Cubic Tl6NbAsSe8 from first principles

Tl6NbAsSe8 was modelled from Tl3VSe4 (I-43m) by replacing V by Nb, then replacing Nb by As, then replacing 50% of the As by Nb in an ordered pattern.

The geometry is from PBE (GPAW, 550 eV cutoff) under symmetry constraints. Single-point runs followed with the hybrid HSEsol (VASP). Values from the machine-learned potential PET-OMat-S follow a separate relaxation.

Computing times, on virtual CPUs of a shared server
Method | k-points | One run
PBE (GPAW) | 3×3×3 | 3 min on 2 CPUs
LAK (VASP) | 3×3×3 | not given
HSEsol (VASP) | 2×2×2 | not given
PET-OMat-S | n/a | under 1 s on 1 CPU
One run is the wall time to compute the 16-atom cell from scratch, at fixed geometry with those k-points, plus any analysis of its bands, orbitals and charges, which differs between methods.

Spin-orbit coupling is left out of the properties listed below, though the crystal holds Tl.

Property | PBE | HSEsol | PET-OMat-S
Band gap (eV) | 0.83 | 1.52 | n/a
Formation energy (eV/atom) | −0.411 | n/a | −0.423
Volume per atom (Å³) | 32.15 | n/a | 32.54
Harmonic-mean electron mass (m_e) | 0.378 | n/a | n/a

In PBE the gap is indirect; the valence edge is mainly Se p and Tl s; the conduction edge is mainly Se p and As s. OptB86b-vdW in the program VASP disagrees on the band gap, giving 0.43 eV.

At 0 K, PBE finds almost no stiffness against one strain. Its PBE energy of mixing from Tl3AsSe4 and Tl3NbSe4 in the I-43m structure is +4 meV/atom.

The crystal is cubic (P-43m). Its primitive cell in POSCAR format:
Tl6NbAsSe8
1.0
4.6261 6.5423 0
-4.6261 3.2711 5.6658
4.6261 -3.2711 5.6658
Nb As Se Tl
1 1 8 6
Direct
0 0 0
0.5 0.5 0.5
0.671 0.329 0.329
0.1742 0.8258 0.8258
0.8258 0.1742 0.8258
0.329 0.671 0.329
0.8258 0.8258 0.1742
0.329 0.329 0.671
0.1742 0.1742 0.1742
0.671 0.671 0.671
0.5 0 0
0 0.5 0.5
0 0.5 0
0.5 0 0.5
0 0 0.5
0.5 0.5 0